Relaxed structures: BaFe2Al9

The amount of Cu in BaFe2Al9 was varied, by putting it in place of one Fe atom in cells of 36 and 24 atoms. In each cell the atoms and the lattice relaxed.

BaFe2Al9 (P6/mmm), relaxed in PBEsol (GPAW):
{"group": "P6/mmm", "cell": {"a": 7.953, "c": 3.917}, "sites": [["Al", "3f", 0, 0.5, 0], ["Al", "6m", 0.2163, 0.4327, 0.5], ["Ba", "1a", 0, 0, 0], ["Fe", "2c", "1/3", "2/3", 0]]}

BaFe2Al9 (P6/mmm), relaxed in MS2 (VASP):
{"group": "P6/mmm", "cell": {"a": 7.922, "c": 3.919}, "sites": [["Al", "3f", 0, 0.5, 0], ["Al", "6m", 0.2157, 0.4314, 0.5], ["Ba", "1a", 0, 0, 0], ["Fe", "2c", "1/3", "2/3", 0]]}

Cu substituting for Fe in BaFe2Al9 (P6/mmm), 16.7% Cu, relaxed in PBEsol (GPAW):
{"group": "R32", "cell": {"a": 13.77, "c": 11.814}, "sites": [["Al", "9d", 0, 0.1171, 0], ["Al", "9d", 0, 0.5502, 0], ["Al", "9e", 0, 0.8306, 0.5], ["Al", "18f", 0.0001, 0.8335, 0.1649], ["Al", "18f", 0.0003, 0.1194, 0.6723], ["Al", "18f", 0.0008, 0.5504, 0.3329], ["Ba", "9e", 0, 0.3351, 0.5], ["Cu", "3b", 0, 0, 0.5], ["Fe", "6c", 0, 0, 0.1669], ["Fe", "9e", 0, 0.665, 0.5]]}

Cu substituting for Fe in BaFe2Al9 (P6/mmm), 25% Cu, relaxed in PBEsol (GPAW):
{"group": "P-6m2", "cell": {"a": 7.946, "c": 7.901}, "sites": [["Al", "3j", 0.1688, 0.3376, 0], ["Al", "3k", 0.1673, 0.3345, 0.5], ["Al", "6n", 0.1011, 0.5506, 0.2482], ["Al", "6n", 0.2389, 0.1195, 0.2581], ["Ba", "1e", "2/3", "1/3", 0], ["Ba", "1f", "2/3", "1/3", 0.5], ["Cu", "1a", 0, 0, 0], ["Fe", "1b", 0, 0, 0.5], ["Fe", "1c", "1/3", "2/3", 0], ["Fe", "1d", "1/3", "2/3", 0.5]]}

Cu substituting for Fe in BaFe2Al9 (P6/mmm), 25% Cu, relaxed in MS2 (VASP):
{"group": "P-6m2", "cell": {"a": 7.916, "c": 7.905}, "sites": [["Al", "3j", 0.1693, 0.3385, 0], ["Al", "3k", 0.1674, 0.3348, 0.5], ["Al", "6n", 0.1001, 0.55, 0.2478], ["Al", "6n", 0.24, 0.12, 0.2582], ["Ba", "1e", "2/3", "1/3", 0], ["Ba", "1f", "2/3", "1/3", 0.5], ["Cu", "1a", 0, 0, 0], ["Fe", "1b", 0, 0, 0.5], ["Fe", "1c", "1/3", "2/3", 0], ["Fe", "1d", "1/3", "2/3", 0.5]]}
